Relaxed structures: MnFe4Ni3

In MnFe4Ni3, every Mn atom was replaced by Cr, Co or Pt. Each began in the structure of MnFe4Ni3, and the atoms and the lattice relaxed within its symmetry.

MnFe4Ni3 (C2), spin-polarized, relaxed in PBEsol (doubtful):
{"group": "C2", "cell": {"a": 4.992, "b": 9.962, "c": 4.234, "beta": 125.63}, "sites": [["Fe", "2a", 0, 0.2495, 0], ["Fe", "2a", 0, 0.5048, 0], ["Fe", "2b", 0, 0.1208, 0.5], ["Fe", "2b", 0, 0.3751, 0.5], ["Mn", "2b", 0, 0.8756, 0.5], ["Ni", "2a", 0, 0.0006, 0], ["Ni", "2a", 0, 0.7497, 0], ["Ni", "2b", 0, 0.6239, 0.5]]}

CrFe4Ni3 (C2), spin-polarized, relaxed in PBEsol (doubtful):
{"group": "C2", "cell": {"a": 4.962, "b": 9.899, "c": 4.271, "beta": 125.32}, "sites": [["Cr", "2b", 0, 0.8766, 0.5], ["Fe", "2a", 0, 0.2487, 0], ["Fe", "2a", 0, 0.5036, 0], ["Fe", "2b", 0, 0.1225, 0.5], ["Fe", "2b", 0, 0.3744, 0.5], ["Ni", "2a", 0, 0.0001, 0], ["Ni", "2a", 0, 0.7499, 0], ["Ni", "2b", 0, 0.6242, 0.5]]}

CoFe4Ni3 (C2), spin-polarized, relaxed in PBEsol:
{"group": "C2", "cell": {"a": 4.945, "b": 9.896, "c": 4.312, "beta": 124.92}, "sites": [["Co", "2b", 0, 0.6248, 0.5], ["Fe", "2a", 0, 0.4974, 0], ["Fe", "2a", 0, 0.7521, 0], ["Fe", "2b", 0, 0.1243, 0.5], ["Fe", "2b", 0, 0.3776, 0.5], ["Ni", "2a", 0, 0.0003, 0], ["Ni", "2a", 0, 0.2497, 0], ["Ni", "2b", 0, 0.8739, 0.5]]}
